Relaxed structures: K2SnCl6

A uniaxial stress strained K2SnCl6 along [111]. Positive strain is tensile. The atoms and the rest of the lattice relaxed, so that the only stress is the imposed one.

K2SnCl6 (Fm-3m), -1% uniaxial strain along [111], relaxed in r2SCAN (VASP):
{"group": "R-3m", "cell": {"a": 7.086, "c": 17.144}, "sites": [["Cl", "18h", 0.0083, 0.5041, 0.7486], ["K", "6c", 0, 0, 0.2507], ["Sn", "3a", 0, 0, 0]]}

K2SnCl6 (Fm-3m), -1% uniaxial strain along [111], relaxed in PBEsol (VASP):
{"group": "R-3m", "cell": {"a": 7.051, "c": 17.058}, "sites": [["Cl", "18h", 0.0067, 0.5034, 0.749], ["K", "6c", 0, 0, 0.2507], ["Sn", "3a", 0, 0, 0]]}

K2SnCl6 (Fm-3m), +1% uniaxial strain along [111], relaxed in r2SCAN (VASP):
{"group": "R-3m", "cell": {"a": 7.054, "c": 17.49}, "sites": [["Cl", "18h", 0.0074, 0.5037, 0.7475], ["K", "6c", 0, 0, 0.2495], ["Sn", "3a", 0, 0, 0]]}

K2SnCl6 (Fm-3m), +1% uniaxial strain along [111], relaxed in PBEsol (VASP):
{"group": "R-3m", "cell": {"a": 7.019, "c": 17.402}, "sites": [["Cl", "18h", 0.0059, 0.5029, 0.7478], ["K", "6c", 0, 0, 0.2495], ["Sn", "3a", 0, 0, 0]]}

K2SnCl6 (Fm-3m), +2% uniaxial strain along [111], relaxed in r2SCAN (VASP):
{"group": "R-3m", "cell": {"a": 7.041, "c": 17.663}, "sites": [["Cl", "18h", 0.0071, 0.5035, 0.7469], ["K", "6c", 0, 0, 0.2491], ["Sn", "3a", 0, 0, 0]]}

K2SnCl6 (Fm-3m), +2% uniaxial strain along [111], relaxed in PBEsol (VASP):
{"group": "R-3m", "cell": {"a": 7.005, "c": 17.575}, "sites": [["Cl", "18h", 0.0055, 0.5027, 0.7472], ["K", "6c", 0, 0, 0.2491], ["Sn", "3a", 0, 0, 0]]}

K2SnCl6 (Fm-3m), +2% uniaxial strain along [111], other dimensions held, relaxed in r2SCAN (VASP):
{"group": "R-3m", "cell": {"a": 7.07, "c": 17.663}, "sites": [["Cl", "18h", 0.008, 0.504, 0.7469], ["K", "6c", 0, 0, 0.2493], ["Sn", "3a", 0, 0, 0]]}

K2SnCl6 (Fm-3m), +2% uniaxial strain along [111], other dimensions held, relaxed in PBEsol (VASP):
{"group": "R-3m", "cell": {"a": 7.034, "c": 17.575}, "sites": [["Cl", "18h", 0.0065, 0.5033, 0.7472], ["K", "6c", 0, 0, 0.2494], ["Sn", "3a", 0, 0, 0]]}
